Computed properties of TaVTe2 (R-3m)

TaVTe2 was derived from TaVS2 (R-3m; itself made from VO by substitution) by replacing S by Te.

Method
GPAW relaxed the cell in PBEsol, with GPAW's PBE PAW data sets, plane waves to 500 eV, Gaussian smearing of 0.1 eV. A copy was also relaxed with the machine-learned potential SevenNet-l3i5.

Computing times, on virtual CPUs of a shared server
Method | k-points | One run
PBEsol (GPAW) | 13×13×13 | 3.3 min on 8 CPUs
TPSS (VASP) | 13×13×13 | not given
SevenNet-l3i5 | n/a | under 1 s on 1 CPU
One run is the wall time to compute the 4-atom cell from scratch, at fixed geometry with those k-points, plus any analysis of its bands, orbitals and charges, which differs between methods.

A machine-learned potential finds that this structure, once disturbed, distorts and gains at least 220 meV per atom. The density of states is a broadened average over interpolated bands, and can be 20% or more from the value at the Fermi level itself. The Fermi velocity is from interpolated bands, which at times puts it 10 to 20% too low.

Structure
data_TaVTe2
_symmetry_space_group_name_H-M 'R-3m'
_symmetry_Int_Tables_number 166
_cell_length_a 3.28
_cell_length_b 3.28
_cell_length_c 24.673
_cell_angle_alpha 90
_cell_angle_beta 90
_cell_angle_gamma 120
loop_
_atom_site_label
_atom_site_fract_x
_atom_site_fract_y
_atom_site_fract_z
Te1 0 0 0.2456
V1 0 0 0.5
Ta1 0 0 0

Properties
Property | PBEsol | SevenNet-l3i5
Formation energy (eV/atom) | 0.193 | 0.173
Volume per atom (Å³) | 19.16 | 22.59
Bulk modulus (GPa) | n/a | 98
Density of states at E_F (states/eV per atom) | 1.23 | n/a
Mean Fermi velocity (10⁵ m/s) | 3.1 | n/a

It has no band gap in PBEsol, and the states at the Fermi level are mainly V d and Ta d.

Stability
At 0 K, SevenNet-l3i5 finds it unstable, with imaginary vibration in a supercell of 16 atoms (down to 85i cm⁻¹). In PBEsol it is unstable against its elements.